Rb2MgSiS4 (I-42m)

Rb2MgSiS4 was modelled from K2MgGeS4 (I-42m) by replacing Ge by Si, then replacing K by Rb.

Method
Structure relaxed by HSE06 in our DFT code. Relaxed separately: r2SCAN (our DFT code), r2SCAN+D3(BJ)-ATM+SOC (our DFT code) and the machine-learned potential PET-OMAD-S.

Computing times, on virtual CPUs of a shared AMD EPYC server
Method | k-points | One run
HSE06 (our DFT code) | 5×5×5 | 72 s on 2 CPUs
r2SCAN (our DFT code) | 5×5×5 | 33 s on 1 CPU
r2SCAN+D3(BJ)-ATM+SOC (our DFT code) | 5×5×5 | 68 s on 1 CPU
rMGGAC (VASP) | 5×5×5 | not given
DD-r2SCANH (VASP) | 3×3×3 | not given
HSE06+BSE (VASP) | 5×5×5 | not given
PET-OMAD-S | n/a | under 1 s on 1 CPU
One run is the wall time to compute the 8-atom cell from scratch, at fixed geometry with those k-points, plus any analysis of its bands, orbitals and charges, which differs between methods. One run of DD-r2SCANH (VASP) leaves out the run for its permittivity. The time of a method with +BSE in its name includes its semilocal bands and screening, but not the run whose gap it borrows.

The formation energy's elemental references include the S8 molecule.

Structure
The crystal is tetragonal (I-42m). Its primitive cell in fractional coordinates:
a, b, c = 6.527, 6.527, 6.527 Å; α, β, γ = 103.96°, 103.96°, 121.17°
Mg 0 0 0
S 0.4351 0.1418 0
S 0.8582 0.8582 0.2933
S 0.1418 0.4351 0
S 0.5649 0.5649 0.7067
Rb 0 0.5 0.5
Rb 0.5 0 0.5
Si 0.5 0.5 0

Mg has 4 S at 2.49 Å; Si has 4 S at 2.15 Å.

Stability
At 0 K, HSE06 finds no imaginary vibration at the zone centre.

Properties
Property | HSE06 | r2SCAN | r2SCAN+D3(BJ)-ATM+SOC | PET-OMAD-S
Band gap (eV) | 4.65 | 4.24 | 4.34 | n/a
Formation energy (eV/atom) | −1.261 | −1.369 | −1.426 | −1.182
Volume per atom (Å³) | 25.91 | 25.54 | 24.98 | 24.69
Bulk modulus (GPa) | n/a | n/a | n/a | 28
Harmonic-mean electron mass (m_e) | n/a | 0.321 | n/a | n/a
Harmonic-mean hole mass (m_e) | n/a | 1.68 | 1.67 | n/a

In HSE06 the gap is indirect. rMGGAC in the program VASP disagrees on the harmonic-mean electron mass, giving 0.659 m_e. The hybrid DD-r2SCANH in the program VASP disagrees on the band gap, giving 5.87 eV. Excitons were added by the Bethe-Salpeter equation (HSE06+BSE, in VASP), on PBEsol bands moved rigidly to the gap of HSE06. The equation's k-mesh and limited bands can put its refractive index 5% off, or 10% near the absorption edge. HSE06's gap is often 1 to 3 eV too narrow in a wide-gap crystal, and about 1 eV in a thin film, which puts the excitons too low by as much, and an index up to 15% too high. In HSE06+BSE, the mean refractive index at 589 nm is 2.19.